Relaxed structures: ScGaNb2O8

Biaxial strain was applied to ScGaNb2O8 in the (010) plane. Positive strain is tensile. Indices refer to the conventional cell of the ordered crystal (P-1). The atoms and the rest of the lattice relaxed, so that the only stress is the imposed one.

ScGaNb2O8 (P-1), relaxed in r2SCAN (VASP):
{"group": "P-1", "cell": {"a": 4.724, "b": 5.64, "c": 10.051, "alpha": 90.36, "beta": 90.3, "gamma": 90.25}, "sites": [["Ga", "2i", 0.0011, 0.1733, 0.6234], ["Nb", "2i", 0.493, 0.6805, 0.1303], ["Nb", "2i", 0.4964, 0.3105, 0.3802], ["O", "2i", 0.2249, 0.8829, 0.5398], ["O", "2i", 0.2335, 0.1239, 0.7849], ["O", "2i", 0.2335, 0.1017, 0.3007], ["O", "2i", 0.2386, 0.8874, 0.046], ["O", "2i", 0.2566, 0.6042, 0.2881], ["O", "2i", 0.2763, 0.386, 0.5399], ["O", "2i", 0.2776, 0.3938, 0.029], ["O", "2i", 0.3004, 0.6144, 0.7827], ["Sc", "2i", 0.0004, 0.8209, 0.8728]]}

ScGaNb2O8 (P-1), relaxed in PBEsol (VASP):
{"group": "P-1", "cell": {"a": 4.716, "b": 5.621, "c": 10.016, "alpha": 90.38, "beta": 90.32, "gamma": 90.22}, "sites": [["Ga", "2i", 0.0008, 0.1738, 0.6236], ["Nb", "2i", 0.4931, 0.6804, 0.1299], ["Nb", "2i", 0.4964, 0.3121, 0.3797], ["O", "2i", 0.2249, 0.8824, 0.5399], ["O", "2i", 0.2329, 0.1236, 0.7855], ["O", "2i", 0.234, 0.1018, 0.2999], ["O", "2i", 0.2376, 0.8879, 0.0455], ["O", "2i", 0.2577, 0.6032, 0.288], ["O", "2i", 0.2767, 0.387, 0.54], ["O", "2i", 0.2779, 0.3938, 0.0296], ["O", "2i", 0.2995, 0.6138, 0.7835], ["Sc", "2i", 0.0001, 0.1795, 0.1272]]}

ScGaNb2O8 (P-1), +1.5% biaxial strain in the (010) plane, relaxed in r2SCAN (VASP):
{"group": "P-1", "cell": {"a": 4.795, "b": 5.558, "c": 10.202, "alpha": 90.43, "beta": 90.29, "gamma": 90.28}, "sites": [["Ga", "2i", 0.0019, 0.1733, 0.6236], ["Nb", "2i", 0.492, 0.6802, 0.1304], ["Nb", "2i", 0.4964, 0.3095, 0.3802], ["O", "2i", 0.2245, 0.8823, 0.5399], ["O", "2i", 0.2302, 0.1027, 0.301], ["O", "2i", 0.2342, 0.125, 0.7853], ["O", "2i", 0.2361, 0.8859, 0.0466], ["O", "2i", 0.2575, 0.6051, 0.2874], ["O", "2i", 0.28, 0.3841, 0.5397], ["O", "2i", 0.2804, 0.3915, 0.0282], ["O", "2i", 0.305, 0.6174, 0.782], ["Sc", "2i", 0.0008, 0.82, 0.8727]]}

ScGaNb2O8 (P-1), +1.5% biaxial strain in the (010) plane, relaxed in PBEsol (VASP):
{"group": "P-1", "cell": {"a": 4.787, "b": 5.538, "c": 10.166, "alpha": 90.4, "beta": 90.32, "gamma": 90.18}, "sites": [["Ga", "2i", 0.0017, 0.1726, 0.6236], ["Nb", "2i", 0.4927, 0.68, 0.13], ["Nb", "2i", 0.4959, 0.3117, 0.3797], ["O", "2i", 0.2246, 0.8819, 0.5402], ["O", "2i", 0.2307, 0.1036, 0.3001], ["O", "2i", 0.2335, 0.1245, 0.786], ["O", "2i", 0.2349, 0.886, 0.0462], ["O", "2i", 0.2592, 0.6051, 0.2876], ["O", "2i", 0.2803, 0.3847, 0.5398], ["O", "2i", 0.2809, 0.3913, 0.0288], ["O", "2i", 0.3039, 0.6168, 0.7828], ["Sc", "2i", 0.0005, 0.8197, 0.873]]}

ScGaNb2O8 (P-1), +3% biaxial strain in the (010) plane, relaxed in r2SCAN (VASP):
{"group": "P-1", "cell": {"a": 4.866, "b": 5.484, "c": 10.353, "alpha": 90.49, "beta": 90.29, "gamma": 90.29}, "sites": [["Ga", "2i", 0.0023, 0.1713, 0.6238], ["Nb", "2i", 0.4914, 0.6794, 0.1304], ["Nb", "2i", 0.4965, 0.3101, 0.3801], ["O", "2i", 0.224, 0.8815, 0.5407], ["O", "2i", 0.2275, 0.1047, 0.3015], ["O", "2i", 0.2338, 0.884, 0.0475], ["O", "2i", 0.2346, 0.126, 0.7863], ["O", "2i", 0.2591, 0.6071, 0.2871], ["O", "2i", 0.2834, 0.3888, 0.0277], ["O", "2i", 0.2836, 0.3816, 0.5398], ["O", "2i", 0.3089, 0.6202, 0.7815], ["Sc", "2i", 0.0012, 0.8199, 0.8727]]}

ScGaNb2O8 (P-1), +3% biaxial strain in the (010) plane, relaxed in PBEsol (VASP):
{"group": "P-1", "cell": {"a": 4.857, "b": 5.464, "c": 10.317, "alpha": 90.44, "beta": 90.32, "gamma": 90.13}, "sites": [["Ga", "2i", 0.0023, 0.1707, 0.6236], ["Nb", "2i", 0.4926, 0.679, 0.13], ["Nb", "2i", 0.4953, 0.3121, 0.3796], ["O", "2i", 0.2241, 0.8809, 0.541], ["O", "2i", 0.2278, 0.1056, 0.3006], ["O", "2i", 0.2323, 0.8837, 0.0472], ["O", "2i", 0.2339, 0.1257, 0.787], ["O", "2i", 0.2612, 0.6073, 0.2874], ["O", "2i", 0.284, 0.3882, 0.0282], ["O", "2i", 0.2841, 0.382, 0.5397], ["O", "2i", 0.308, 0.6199, 0.7823], ["Sc", "2i", 0.001, 0.8199, 0.8732]]}

ScGaNb2O8 (P-1), +4.5% biaxial strain in the (010) plane, relaxed in r2SCAN (VASP):
{"group": "P-1", "cell": {"a": 4.937, "b": 5.419, "c": 10.504, "alpha": 90.43, "beta": 90.29, "gamma": 90.11}, "sites": [["Ga", "2i", 0.002, 0.1695, 0.6232], ["Nb", "2i", 0.4932, 0.6782, 0.1302], ["Nb", "2i", 0.4946, 0.3114, 0.3799], ["O", "2i", 0.2238, 0.8806, 0.5422], ["O", "2i", 0.2249, 0.107, 0.3024], ["O", "2i", 0.2313, 0.8815, 0.0488], ["O", "2i", 0.2347, 0.1273, 0.7878], ["O", "2i", 0.2618, 0.6095, 0.2875], ["O", "2i", 0.2864, 0.3856, 0.0272], ["O", "2i", 0.2868, 0.3794, 0.5395], ["O", "2i", 0.3129, 0.623, 0.7813], ["Sc", "2i", 0.0017, 0.8209, 0.873]]}

ScGaNb2O8 (P-1), +4.5% biaxial strain in the (010) plane, relaxed in PBEsol (VASP):
{"group": "P-1", "cell": {"a": 4.928, "b": 5.398, "c": 10.467, "alpha": 89.59, "beta": 89.68, "gamma": 90.0}, "sites": [["Ga", "2i", 0.0023, 0.1681, 0.3766], ["Nb", "2i", 0.4936, 0.6774, 0.8702], ["Nb", "2i", 0.494, 0.3136, 0.6205], ["O", "2i", 0.2237, 0.8799, 0.4575], ["O", "2i", 0.2249, 0.1085, 0.6986], ["O", "2i", 0.2297, 0.8811, 0.9516], ["O", "2i", 0.2339, 0.1271, 0.2114], ["O", "2i", 0.2641, 0.6104, 0.7123], ["O", "2i", 0.2872, 0.3848, 0.9721], ["O", "2i", 0.2877, 0.3794, 0.4604], ["O", "2i", 0.312, 0.623, 0.2179], ["Sc", "2i", 0.0015, 0.8212, 0.1265]]}

ScGaNb2O8 (P-1), +4.5% biaxial strain in the (010) plane, other dimensions held, relaxed in r2SCAN (VASP):
{"group": "P-1", "cell": {"a": 4.937, "b": 5.64, "c": 10.504, "alpha": 90.38, "beta": 90.29, "gamma": 90.26}, "sites": [["Ga", "2i", 0.0001, 0.1697, 0.6235], ["Nb", "2i", 0.4931, 0.6751, 0.1301], ["Nb", "2i", 0.4982, 0.3139, 0.3802], ["O", "2i", 0.2247, 0.8769, 0.5423], ["O", "2i", 0.2283, 0.1124, 0.3039], ["O", "2i", 0.2335, 0.877, 0.0501], ["O", "2i", 0.2337, 0.1317, 0.7885], ["O", "2i", 0.2666, 0.6142, 0.2877], ["O", "2i", 0.2865, 0.3791, 0.5391], ["O", "2i", 0.2886, 0.3838, 0.0301], ["O", "2i", 0.3086, 0.6221, 0.7813], ["Sc", "2i", 0.0001, 0.8267, 0.8724]]}

ScGaNb2O8 (P-1), +4.5% biaxial strain in the (010) plane, other dimensions held, relaxed in PBEsol (VASP):
{"group": "P-1", "cell": {"a": 4.928, "b": 5.621, "c": 10.467, "alpha": 90.39, "beta": 90.32, "gamma": 90.23}, "sites": [["Ga", "2i", 0.0001, 0.8323, 0.3765], ["Nb", "2i", 0.4936, 0.6741, 0.1296], ["Nb", "2i", 0.4983, 0.317, 0.3795], ["O", "2i", 0.2244, 0.876, 0.5429], ["O", "2i", 0.2287, 0.1141, 0.3031], ["O", "2i", 0.2317, 0.8763, 0.0498], ["O", "2i", 0.2327, 0.1317, 0.7895], ["O", "2i", 0.2695, 0.6143, 0.2879], ["O", "2i", 0.2877, 0.3793, 0.5392], ["O", "2i", 0.2897, 0.3828, 0.031], ["O", "2i", 0.3074, 0.6218, 0.7824], ["Sc", "2i", 0.0003, 0.1726, 0.1273]]}
